Relaxed structures: HfTiRhAu3

In HfTiRhAu3, every Au atom was replaced by Cu or Ag. Each began in the structure of HfTiRhAu3, and the atoms and the lattice relaxed within its symmetry.

HfTiRhAu3 (P4mm), relaxed in r2SCAN (VASP):
{"group": "P4mm", "cell": {"a": 3.435, "c": 8.635}, "sites": [["Au", "1a", 0, 0, 0.66], ["Au", "1b", 0.5, 0.5, 0.1535], ["Au", "1b", 0.5, 0.5, 0.8347], ["Hf", "1b", 0.5, 0.5, 0.4799], ["Rh", "1a", 0, 0, 0.3288], ["Ti", "1a", 0, 0, 0.0009]]}

HfTiRhAu3 (P4mm), relaxed in PBEsol (GPAW):
{"group": "P4mm", "cell": {"a": 3.421, "c": 8.608}, "sites": [["Au", "1a", 0, 0, 0.6606], ["Au", "1b", 0.5, 0.5, 0.1536], ["Au", "1b", 0.5, 0.5, 0.8345], ["Hf", "1b", 0.5, 0.5, 0.4804], ["Rh", "1a", 0, 0, 0.3281], ["Ti", "1a", 0, 0, 0.0008]]}

HfTiRhAu3 (P4mm), relaxed in BLYP (VASP):
{"group": "P4mm", "cell": {"a": 3.529, "c": 8.852}, "sites": [["Au", "1a", 0, 0, 0.6582], ["Au", "1b", 0.5, 0.5, 0.1531], ["Au", "1b", 0.5, 0.5, 0.8358], ["Hf", "1b", 0.5, 0.5, 0.4773], ["Rh", "1a", 0, 0, 0.3326], ["Ti", "1a", 0, 0, 0.001]]}

HfTiRhAu3 (P4mm), relaxed in r2SCAN-L (VASP):
{"group": "P4mm", "cell": {"a": 3.452, "c": 8.698}, "sites": [["Au", "1a", 0, 0, 0.6595], ["Au", "1b", 0.5, 0.5, 0.1536], ["Au", "1b", 0.5, 0.5, 0.8353], ["Hf", "1b", 0.5, 0.5, 0.4794], ["Rh", "1a", 0, 0, 0.3293], ["Ti", "1a", 0, 0, 0.0009]]}

HfTiRhCu3 (P4mm), spin-polarized, relaxed in PBEsol (GPAW):
{"group": "P4mm", "cell": {"a": 3.243, "c": 8.12}, "sites": [["Cu", "1a", 0, 0, 0.6791], ["Cu", "1b", 0.5, 0.5, 0.1455], ["Cu", "1b", 0.5, 0.5, 0.8296], ["Hf", "1b", 0.5, 0.5, 0.4916], ["Rh", "1a", 0, 0, 0.3181], ["Ti", "1a", 0, 0, 0.994]]}

HfTiRhAg3 (P4mm), spin-polarized, relaxed in PBEsol (GPAW) (doubtful: two programs disagree under PBEsol):
{"group": "P4mm", "cell": {"a": 3.397, "c": 8.67}, "sites": [["Ag", "1a", 0, 0, 0.6668], ["Ag", "1b", 0.5, 0.5, 0.1528], ["Ag", "1b", 0.5, 0.5, 0.8308], ["Hf", "1b", 0.5, 0.5, 0.4763], ["Rh", "1a", 0, 0, 0.3305], ["Ti", "1a", 0, 0, 0.0007]]}

HfTiRhAg3 (P4mm), spin-polarized, relaxed in BLYP (VASP):
{"group": "P4mm", "cell": {"a": 3.506, "c": 8.989}, "sites": [["Ag", "1a", 0, 0, 0.6655], ["Ag", "1b", 0.5, 0.5, 0.1514], ["Ag", "1b", 0.5, 0.5, 0.8322], ["Hf", "1b", 0.5, 0.5, 0.4716], ["Rh", "1a", 0, 0, 0.3367], ["Ti", "1a", 0, 0, 0.0006]]}

HfTiRhCu3 (P4mm), held on the lattice of HfTiRhAu3, spin-polarized, relaxed in r2SCAN (VASP):
{"group": "P4mm", "cell": {"a": 3.435, "c": 8.636}, "sites": [["Cu", "1a", 0, 0, 0.6736], ["Cu", "1b", 0.5, 0.5, 0.1475], ["Cu", "1b", 0.5, 0.5, 0.8294], ["Hf", "1b", 0.5, 0.5, 0.482], ["Rh", "1a", 0, 0, 0.3283], ["Ti", "1a", 0, 0, 0.9972]]}

HfTiRhCu3 (P4mm), held on the lattice of HfTiRhAu3, spin-polarized, relaxed in PBEsol (GPAW):
{"group": "P4mm", "cell": {"a": 3.421, "c": 8.608}, "sites": [["Cu", "1a", 0, 0, 0.6749], ["Cu", "1b", 0.5, 0.5, 0.1462], ["Cu", "1b", 0.5, 0.5, 0.8315], ["Hf", "1b", 0.5, 0.5, 0.4826], ["Rh", "1a", 0, 0, 0.3258], ["Ti", "1a", 0, 0, 0.9969]]}
